Relaxed structures: Ti5Sn

In Ti5Sn, every Sn atom was replaced by Si, Ge or Pb. Each began in the structure of Ti5Sn, and the atoms and the lattice relaxed within its symmetry.

Ti5Sn (Cmmm), relaxed in GAM (VASP):
{"group": "Cmmm", "cell": {"a": 4.066, "b": 13.11, "c": 4.028}, "sites": [["Sn", "2c", 0, 0.5, 0.5], ["Ti", "2a", 0, 0, 0], ["Ti", "4i", 0, 0.3303, 0], ["Ti", "4j", 0, 0.1719, 0.5]]}

Ti5Sn (Cmmm), relaxed in LDA (CP2K):
{"group": "Cmmm", "cell": {"a": 3.959, "b": 12.874, "c": 3.933}, "sites": [["Sn", "2c", 0, 0.5, 0.5], ["Ti", "2a", 0, 0, 0], ["Ti", "4i", 0, 0.3288, 0], ["Ti", "4j", 0, 0.1724, 0.5]]}

Ti5Si (Cmmm), relaxed in GAM (VASP):
{"group": "Cmmm", "cell": {"a": 3.855, "b": 12.754, "c": 3.859}, "sites": [["Si", "2c", 0, 0.5, 0.5], ["Ti", "2a", 0, 0, 0], ["Ti", "4i", 0, 0.3472, 0], ["Ti", "4j", 0, 0.1546, 0.5]]}

Ti5Si (Cmmm), relaxed in LDA (CP2K) (doubtful: it relaxed to a cell whose proportions differ from the given one's by over 8%):
{"group": "Cmmm", "cell": {"a": 3.874, "b": 12.064, "c": 3.886}, "sites": [["Si", "2c", 0, 0.5, 0.5], ["Ti", "2a", 0, 0, 0], ["Ti", "4i", 0, 0.3385, 0], ["Ti", "4j", 0, 0.1597, 0.5]]}

Ti5Ge (Cmmm), relaxed in GAM (VASP):
{"group": "Cmmm", "cell": {"a": 3.949, "b": 12.845, "c": 3.897}, "sites": [["Ge", "2c", 0, 0.5, 0.5], ["Ti", "2a", 0, 0, 0], ["Ti", "4i", 0, 0.338, 0], ["Ti", "4j", 0, 0.1668, 0.5]]}

Ti5Ge (Cmmm), relaxed in HSE06 (our DFT code):
{"group": "Cmmm", "cell": {"a": 3.963, "b": 13.007, "c": 3.815}, "sites": [["Ge", "2c", 0, 0.5, 0.5], ["Ti", "2a", 0, 0, 0], ["Ti", "4i", 0, 0.3375, 0], ["Ti", "4j", 0, 0.1717, 0.5]]}

Ti5Ge (Cmmm), relaxed in LDA (CP2K):
{"group": "Cmmm", "cell": {"a": 3.848, "b": 12.602, "c": 3.82}, "sites": [["Ge", "2c", 0, 0.5, 0.5], ["Ti", "2a", 0, 0, 0], ["Ti", "4i", 0, 0.336, 0], ["Ti", "4j", 0, 0.1669, 0.5]]}

Ti5Pb (Cmmm), relaxed in GAM (VASP):
{"group": "Cmmm", "cell": {"a": 4.119, "b": 13.234, "c": 4.081}, "sites": [["Pb", "2c", 0, 0.5, 0.5], ["Ti", "2a", 0, 0, 0], ["Ti", "4i", 0, 0.3271, 0], ["Ti", "4j", 0, 0.1745, 0.5]]}

Ti5Pb (Cmmm), relaxed in LDA (CP2K):
{"group": "Cmmm", "cell": {"a": 3.991, "b": 12.948, "c": 3.956}, "sites": [["Pb", "2c", 0, 0.5, 0.5], ["Ti", "2a", 0, 0, 0], ["Ti", "4i", 0, 0.3268, 0], ["Ti", "4j", 0, 0.174, 0.5]]}

Ti5Ge (Cmmm), held on the lattice of Ti5Sn, relaxed in r2SCAN (our DFT code):
{"group": "Cmmm", "cell": {"a": 4.057, "b": 13.17, "c": 3.997}, "sites": [["Ge", "2c", 0, 0.5, 0.5], ["Ti", "2a", 0, 0, 0], ["Ti", "4i", 0, 0.3352, 0], ["Ti", "4j", 0, 0.1699, 0.5]]}

Ti5Ge (Cmmm), held on the lattice of Ti5Sn, relaxed in PBEsol (our DFT code):
{"group": "Cmmm", "cell": {"a": 4.011, "b": 12.976, "c": 3.976}, "sites": [["Ge", "2c", 0, 0.5, 0.5], ["Ti", "2a", 0, 0, 0], ["Ti", "4i", 0, 0.3353, 0], ["Ti", "4j", 0, 0.1685, 0.5]]}

Ti5Ge (Cmmm), held on the lattice of Ti5Sn, relaxed in GAM (VASP):
{"group": "Cmmm", "cell": {"a": 4.066, "b": 13.109, "c": 4.029}, "sites": [["Ge", "2c", 0, 0.5, 0.5], ["Ti", "2a", 0, 0, 0], ["Ti", "4i", 0, 0.3375, 0], ["Ti", "4j", 0, 0.1671, 0.5]]}

Ti5Ge (Cmmm), held on the lattice of Ti5Sn, relaxed in r2SCAN+SOC (our DFT code):
{"group": "Cmmm", "cell": {"a": 4.061, "b": 13.167, "c": 3.992}, "sites": [["Ge", "2c", 0, 0.5, 0.5], ["Ti", "2a", 0, 0, 0], ["Ti", "4i", 0, 0.3351, 0], ["Ti", "4j", 0, 0.1702, 0.5]]}

Ti5Ge (Cmmm), held on the lattice of Ti5Sn, relaxed in HSE06 (our DFT code):
{"group": "Cmmm", "cell": {"a": 4.058, "b": 13.13, "c": 3.987}, "sites": [["Ge", "2c", 0, 0.5, 0.5], ["Ti", "2a", 0, 0, 0], ["Ti", "4i", 0, 0.3344, 0], ["Ti", "4j", 0, 0.1722, 0.5]]}

Ti5Ge (Cmmm), held on the lattice of Ti5Sn, relaxed in LDA (CP2K):
{"group": "Cmmm", "cell": {"a": 3.959, "b": 12.873, "c": 3.933}, "sites": [["Ge", "2c", 0, 0.5, 0.5], ["Ti", "2a", 0, 0, 0], ["Ti", "4i", 0, 0.3354, 0], ["Ti", "4j", 0, 0.1679, 0.5]]}
